Crystal record: Sb4AlGaN6 (Cm)

Sb4AlGaN6 was derived from In2AlN3 (Cm; itself made from InN by substitution) by replacing 50% of the Al by Ga in an ordered pattern, then replacing In by Sb.

r2SCAN: meta-GGA DFT (our DFT code), gave the structure
HSE03: hybrid DFT (our DFT code), at the r2SCAN geometry
PBE: plane-wave DFT (our DFT code), relaxed for itself

Computing times, on virtual CPUs of a shared Intel Xeon (Granite Rapids) server
Method | k-points | One run
r2SCAN (our DFT code) | 8×8×3 | 3.4 min on 2 CPUs
r2SCAN (VASP) | 8×8×3 | not given
PBE (our DFT code) | 8×8×3 | 2.5 min on 2 CPUs
LAK (VASP) | 8×8×3 | not given
HSE03 (our DFT code) | 4×4×2 | 5.5 min on 2 CPUs
One run is the wall time to compute the 12-atom cell from scratch, at fixed geometry with those k-points, plus any analysis of its bands, orbitals and charges, which differs between methods.

An atom moved by 1.9 Å as the cell relaxed, so its bonds may not be those that it was built with. The cell's proportions changed by 32% as it relaxed. In r2SCAN, the conduction edge lies off the points of symmetry and was only roughly located, which at times puts the electron mass 10% or more off.

The crystal is monoclinic (Cm). Its primitive cell in fractional coordinates:
a, b, c = 3.243, 7.427, 9.952 Å; α, β, γ = 105.37°, 90°, 102.61°
N 0.0579 0.1158 0.088
N 0.6978 0.3956 0.9919
N 0.5071 0.0142 0.8102
N 0.1753 0.3506 0.7048
N 0.8276 0.6551 0.594
N 0.3941 0.7882 0.1076
Ga 0.6429 0.2859 0.7748
Al 0.5685 0.1369 0.0074
Sb 0.2539 0.5079 0.1251
Sb 0.9084 0.8167 0.8014
Sb 0.234 0.4679 0.5375
Sb 0.9726 0.9451 0.2172

Property | r2SCAN | HSE03 | PBE
Band gap (eV) | 1.34 | 1.70 | 1.15
Formation energy (eV/atom) | 0.019 | n/a | 0.129
Volume per atom (Å³) | 18.76 | n/a | 19.80
Harmonic-mean electron mass (m_e) | 1.058 | n/a | 1.248

In r2SCAN the gap is indirect; the valence edge is mainly N p. In VASP, r2SCAN gives a formation energy of −0.028 eV/atom. The machine-learned potential SevenNet-l3i5 has no result, as it relaxes the crystal to another structure.